MgYCr3O8 (Cm)

The starting structure is that of LiYMo3O8 (P3m1), with Mo replaced by Cr, and Li replaced by Mg.

VASP relaxed the atoms and the lattice in PBE+U, with PBE PAW potentials (O, Mg, Cr_pv, Y_sv), a 520 eV cutoff, Gaussian smearing of 0.05 eV, U = 3.7 eV on Cr d and 5×5×5 k-points along the computed cell's own vectors. r2SCAN was run once at that geometry, with no U, from the same starting spins. Its potential for Cr has the 3p shell in the core. The spins are collinear and spin–orbit coupling is left out, so no moment has an orbital part. An atom's moment is the part within a sphere round it, so the atoms' moments needn't add up to the cell's. In a test, such moments on V to Ni lay typically 0.2 to 0.4 μB from measured ordered moments. In a test, a search of spin orders like the one below ended with antiparallel spins for three in four known antiferromagnets, and with parallel ones for seven in eight ferromagnets.

Computing times, on virtual CPUs of a shared server
Method | k-points | Work | Runs | Total CPU time
PBE+U (VASP) | 5×5×5 | 1 cell of 13 atoms, relaxed | 16 | 5.4 h
r2SCAN (VASP) | 5×5×5 | 1 cell of 13 atoms, fixed geometry | 1 | 61 min
A total includes any relaxation, mostly from another method's geometry, and further runs for band edges, spin states, other properties or references, whose cells and meshes can differ.

The PBE+U formation energy is against the pure elements, each relaxed by the same method but with no U on Cr. It includes the fitted corrections of Wang et al. (2021) that the Materials Project uses: −0.687 eV for each O and −1.999 eV for each Cr. In a test on known compounds, such values lay typically 0.05 eV per atom from measured enthalpies, and over 0.18 in one case of ten. It doesn't show whether the crystal is stable against other compounds.

The crystal is monoclinic, Cm (No. 8), with a = 10.319 Å, b = 5.948 Å, c = 5.058 Å, β = 90.6°. These and the sites are of the conventional cell, and the computed one has 13 atoms.

Element | Site | Position | Spin moment in PBE+U (μB) | Spin moment in r2SCAN (μB)
O | 2a | 0.9999, 0, 0.9432 | −0.01 | 0.02
O | 4b | 0.2374, 0.2575, 0.9586 | −0.17 | −0.18
O | 2a | 0.5036, 0, 0.9456 | −0.14 | −0.10
O | 2a | 0.6632, 0, 0.5554 | −0.02 | 0.03
O | 4b | 0.4235, 0.2637, 0.5212 | −0.04 | −0.02
O | 2a | 0.1536, 0, 0.5307 | −0.05 | −0.04
Mg | 2a | 0.9997, 0, 0.3112 | 0.00 | 0.00
Cr | 4b | 0.0868, 0.2603, 0.7620 | 2.30 | 2.28
Cr | 2a | 0.8291, 0, 0.7487 | 2.95 | 2.81
Y | 2a | 0.3315, 0, 0.2645 | 0.02 | 0.03

Net spin moment of the 13-atom cell: PBE+U gives 7.00 μB, r2SCAN gives 7.00 μB
Formation energy: PBE+U gives −2.588 eV/atom
Volume: PBE+U gives 11.94 Å³ per atom

In PBE+U the state given has parallel spins, and a gap at the computed k-points. Its spins started with sizes of 4 μB on Cr. The crystal was first relaxed from a start with parallel spins, and two other patterns of signs were then tried at that geometry. The first state was taken further. The nearest other had antiparallel spins that cancel, and lay 4 meV per atom of Cr above it. So small a difference leaves the true order open. While the symmetry was kept, the lowest of these states had partly filled d levels and no gap. So it was relaxed again with no symmetry, which lets the d orbitals fill otherwise. That lowered it by 14 meV per atom, and gave the structure and values here. The orders weren't compared again. Any distortions of under 0.02 Å were then averaged out. The crystal started in the space group P3m1 and ended in Cm. That change may belong to this one state at 0 K, and need not be seen in a sample.